Computed properties of Ta4Zr3TiSi4 (C2/m)

Ta4Zr3TiSi4 was built from HfTiSi (I4/mmm) by replacing Hf by Ta, then replacing 75% of the Ti by Zr in an ordered pattern.

The DFT code relaxed the cell in r2SCAN, with the DFT code's soft PAW datasets, plane waves to 500 eV, Gaussian smearing of 0.1 eV. A copy was also relaxed with the hybrid HSE06 and PBEsol.

Computing times, on virtual CPUs of a shared AMD EPYC server
Method | k-points | One run
r2SCAN | 6×6×6 | 2.3 min on 1 CPU
PBEsol | 6×6×6 | 87 s on 1 CPU
HSE06 | 6×6×6 | 2.1 min on 8 CPUs
One run is the wall time to compute the 12-atom cell from scratch, at fixed geometry with those k-points, plus any analysis of its bands, orbitals and charges, which differs between methods.

HSE06 tends to make a metal's bands too wide and its moments too large, so a GGA is often nearer to measurement. The density of states is a broadened average over interpolated bands, and can be 20% or more from the value at the Fermi level itself.

The crystal is monoclinic (C2/m). Its primitive cell in extended XYZ format, in Å:
12
Lattice="3.8052 3.6831 0 -3.8009 3.6785 0 -1.9026 -1.8415 7.313" pbc="T T T"
Si 0.003 3.739 5.259
Si -3.802 3.62 5.259
Si -1.899 5.462 2.054
Si -1.899 1.898 2.054
Zr 0.001 1.84 0
Zr 0.003 5.521 0
Zr 1.904 3.682 0
Ti -1.899 3.68 0
Ta 0.041 3.675 2.666
Ta -0.038 0.006 2.666
Ta 1.864 1.847 4.647
Ta -1.862 1.833 4.647

At 0 K, r2SCAN finds no imaginary vibration at the zone centre, though the machine-learned potential PET-OMat-S finds it unstable, with imaginary vibration at the zone centre (down to 43i cm⁻¹). Its r2SCAN energy of mixing from TaTiSi and TaZrSi in the I4/mmm structure is +9 meV/atom.

Property | r2SCAN | HSE06 | PBEsol
Formation energy (eV/atom) | −0.408 | −0.444 | −0.445
Volume per atom (Å³) | 17.06 | 17.01 | 16.71
Bulk modulus (GPa) | n/a | n/a | 169
Density of states within 0.4 eV of E_F (states/eV per atom) | 0.58 | 0.49 | 0.60
Shear modulus (GPa) | n/a | n/a | 65
Debye temperature from elasticity (K) | n/a | n/a | 339

It has no band gap in r2SCAN, and the states at the Fermi level are mainly Ta d and Zr d. It has none in HSE06 either.